Relaxed structures: C8H8O2Te2

Hydrostatic pressure was applied to C8H8O2Te2. The atoms and the lattice relaxed at each pressure.

C8H8O2Te2 (P-1), relaxed in r2SCAN+D3(BJ):
{"group": "P-1", "cell": {"a": 3.872, "b": 5.852, "c": 10.387, "alpha": 95.94, "beta": 97.93, "gamma": 94.71}, "sites": [["C", "2i", 0.265, 0.8199, 0.4218], ["C", "2i", 0.3636, 0.8074, 0.5601], ["C", "2i", 0.4157, 0.0214, 0.366], ["C", "2i", 0.4349, 0.3445, 0.1463], ["H", "2i", 0.2472, 0.659, 0.5988], ["H", "2i", 0.2813, 0.627, 0.8405], ["H", "2i", 0.3239, 0.3738, 0.0481], ["H", "2i", 0.331, 0.4549, 0.2195], ["O", "2i", 0.056, 0.6715, 0.3507], ["Te", "2i", 0.2658, 0.9946, 0.1653]]}

C8H8O2Te2 (P-1), relaxed in HSE06+D3(BJ):
{"group": "P-1", "cell": {"a": 3.953, "b": 5.835, "c": 10.37, "alpha": 95.59, "beta": 98.86, "gamma": 95.21}, "sites": [["C", "2i", 0.2721, 0.8171, 0.4218], ["C", "2i", 0.3672, 0.8082, 0.5617], ["C", "2i", 0.4176, 0.0194, 0.3643], ["C", "2i", 0.4436, 0.3381, 0.1429], ["H", "2i", 0.2535, 0.6591, 0.6005], ["H", "2i", 0.2771, 0.637, 0.8388], ["H", "2i", 0.3392, 0.4545, 0.2112], ["H", "2i", 0.3461, 0.3636, 0.042], ["O", "2i", 0.0742, 0.6651, 0.3509], ["Te", "2i", 0.261, 0.9929, 0.1637]]}

C8H8O2Te2 (P-1), at 1.5 GPa, relaxed in r2SCAN+D3(BJ):
{"group": "P-1", "cell": {"a": 3.646, "b": 5.693, "c": 10.172, "alpha": 95.77, "beta": 97.76, "gamma": 92.89}, "sites": [["C", "2i", 0.2548, 0.8193, 0.4204], ["C", "2i", 0.3594, 0.803, 0.5606], ["C", "2i", 0.408, 0.355, 0.14], ["C", "2i", 0.4108, 0.0237, 0.3648], ["H", "2i", 0.2396, 0.652, 0.6006], ["H", "2i", 0.2831, 0.3846, 0.0404], ["H", "2i", 0.2857, 0.4597, 0.2162], ["H", "2i", 0.2949, 0.6049, 0.847], ["O", "2i", 0.0306, 0.6723, 0.3476], ["Te", "2i", 0.2785, 0.992, 0.159]]}

C8H8O2Te2 (P-1), at 1.5 GPa, relaxed in rVV10:
{"group": "P-1", "cell": {"a": 3.65, "b": 5.71, "c": 10.286, "alpha": 95.51, "beta": 97.86, "gamma": 93.31}, "sites": [["C", "2i", 0.2525, 0.8194, 0.42], ["C", "2i", 0.3554, 0.8019, 0.5595], ["C", "2i", 0.3975, 0.3621, 0.1396], ["C", "2i", 0.4115, 0.0247, 0.366], ["H", "2i", 0.234, 0.6493, 0.599], ["H", "2i", 0.2701, 0.3896, 0.0401], ["H", "2i", 0.2703, 0.4628, 0.2155], ["H", "2i", 0.3046, 0.5924, 0.8468], ["O", "2i", 0.0249, 0.6708, 0.3465], ["Te", "2i", 0.2804, 0.9925, 0.1589]]}

C8H8O2Te2 (P-1), at 1.5 GPa, relaxed in HSE06+D3(BJ):
{"group": "P-1", "cell": {"a": 3.699, "b": 5.654, "c": 10.138, "alpha": 95.6, "beta": 98.37, "gamma": 92.78}, "sites": [["C", "2i", 0.2597, 0.8173, 0.421], ["C", "2i", 0.3636, 0.8032, 0.5625], ["C", "2i", 0.4115, 0.0226, 0.3631], ["C", "2i", 0.4135, 0.3509, 0.1373], ["H", "2i", 0.2465, 0.6519, 0.603], ["H", "2i", 0.2918, 0.6159, 0.849], ["H", "2i", 0.2937, 0.3807, 0.0365], ["H", "2i", 0.2975, 0.462, 0.212], ["O", "2i", 0.0439, 0.6688, 0.3488], ["Te", "2i", 0.2668, 0.9923, 0.1583]]}

C8H8O2Te2 (P-1), at 3 GPa, relaxed in r2SCAN+D3(BJ):
{"group": "P-1", "cell": {"a": 3.518, "b": 5.599, "c": 10.09, "alpha": 95.79, "beta": 97.79, "gamma": 92.26}, "sites": [["C", "2i", 0.2467, 0.8184, 0.4194], ["C", "2i", 0.3564, 0.7994, 0.5601], ["C", "2i", 0.3907, 0.3602, 0.1374], ["C", "2i", 0.4058, 0.0256, 0.3651], ["H", "2i", 0.2352, 0.6458, 0.6004], ["H", "2i", 0.2566, 0.3891, 0.0374], ["H", "2i", 0.2621, 0.4632, 0.2153], ["H", "2i", 0.3043, 0.5942, 0.8503], ["O", "2i", 0.0126, 0.6713, 0.3453], ["Te", "2i", 0.281, 0.9908, 0.1572]]}

C8H8O2Te2 (P-1), at 3 GPa, relaxed in rVV10:
{"group": "P-1", "cell": {"a": 3.541, "b": 5.621, "c": 10.206, "alpha": 95.59, "beta": 97.89, "gamma": 92.71}, "sites": [["C", "2i", 0.246, 0.8185, 0.419], ["C", "2i", 0.353, 0.7987, 0.5591], ["C", "2i", 0.3844, 0.3658, 0.137], ["C", "2i", 0.4075, 0.0262, 0.3661], ["H", "2i", 0.2305, 0.6437, 0.5988], ["H", "2i", 0.2488, 0.3928, 0.0372], ["H", "2i", 0.2525, 0.4656, 0.2145], ["H", "2i", 0.311, 0.5845, 0.8502], ["O", "2i", 0.0095, 0.6698, 0.3444], ["Te", "2i", 0.2839, 0.9906, 0.1572]]}

C8H8O2Te2 (P-1), at 3 GPa, relaxed in HSE06+D3(BJ):
{"group": "P-1", "cell": {"a": 3.546, "b": 5.577, "c": 9.955, "alpha": 95.88, "beta": 97.62, "gamma": 92.03}, "sites": [["C", "2i", 0.25, 0.8176, 0.4196], ["C", "2i", 0.3592, 0.8004, 0.5623], ["C", "2i", 0.3972, 0.3579, 0.1345], ["C", "2i", 0.4072, 0.0245, 0.3626], ["H", "2i", 0.2391, 0.6471, 0.6035], ["H", "2i", 0.2647, 0.388, 0.0334], ["H", "2i", 0.2716, 0.4636, 0.2134], ["H", "2i", 0.2995, 0.6001, 0.8538], ["O", "2i", 0.0214, 0.6707, 0.3461], ["Te", "2i", 0.2798, 0.9909, 0.1535]]}

C8H8O2Te2 (P-1), at 6 GPa, relaxed in r2SCAN+D3(BJ):
{"group": "P-1", "cell": {"a": 3.397, "b": 5.47, "c": 9.951, "alpha": 96.03, "beta": 97.82, "gamma": 91.3}, "sites": [["C", "2i", 0.2404, 0.8164, 0.4182], ["C", "2i", 0.3548, 0.795, 0.5599], ["C", "2i", 0.3834, 0.3638, 0.1341], ["C", "2i", 0.4003, 0.027, 0.3647], ["H", "2i", 0.2332, 0.6383, 0.6009], ["H", "2i", 0.2386, 0.3936, 0.0336], ["H", "2i", 0.2517, 0.467, 0.2149], ["H", "2i", 0.3034, 0.5882, 0.8548], ["O", "2i", 0.0033, 0.3316, 0.6577], ["Te", "2i", 0.2895, 0.9866, 0.1538]]}

C8H8O2Te2 (P-1), at 6 GPa, relaxed in rVV10:
{"group": "P-1", "cell": {"a": 3.435, "b": 5.486, "c": 10.064, "alpha": 95.91, "beta": 97.95, "gamma": 91.4}, "sites": [["C", "2i", 0.2423, 0.816, 0.4183], ["C", "2i", 0.3546, 0.7943, 0.5595], ["C", "2i", 0.3811, 0.3671, 0.1337], ["C", "2i", 0.4016, 0.0272, 0.3653], ["H", "2i", 0.233, 0.6368, 0.6001], ["H", "2i", 0.2396, 0.3956, 0.0329], ["H", "2i", 0.2453, 0.469, 0.2133], ["H", "2i", 0.307, 0.5837, 0.8536], ["O", "2i", 0.0018, 0.3337, 0.6577], ["Te", "2i", 0.2895, 0.9851, 0.1539]]}

C8H8O2Te2 (P-1), at 6 GPa, relaxed in HSE06+D3(BJ):
{"group": "P-1", "cell": {"a": 3.374, "b": 5.456, "c": 9.827, "alpha": 96.18, "beta": 97.42, "gamma": 91.39}, "sites": [["C", "2i", 0.237, 0.8168, 0.4179], ["C", "2i", 0.3519, 0.7962, 0.5611], ["C", "2i", 0.3794, 0.3643, 0.1319], ["C", "2i", 0.3996, 0.0272, 0.3633], ["H", "2i", 0.2298, 0.6393, 0.6027], ["H", "2i", 0.2337, 0.3933, 0.0306], ["H", "2i", 0.2466, 0.4676, 0.2141], ["H", "2i", 0.3062, 0.5864, 0.8577], ["O", "2i", 0.0075, 0.3301, 0.6579], ["Te", "2i", 0.2899, 0.9884, 0.151]]}
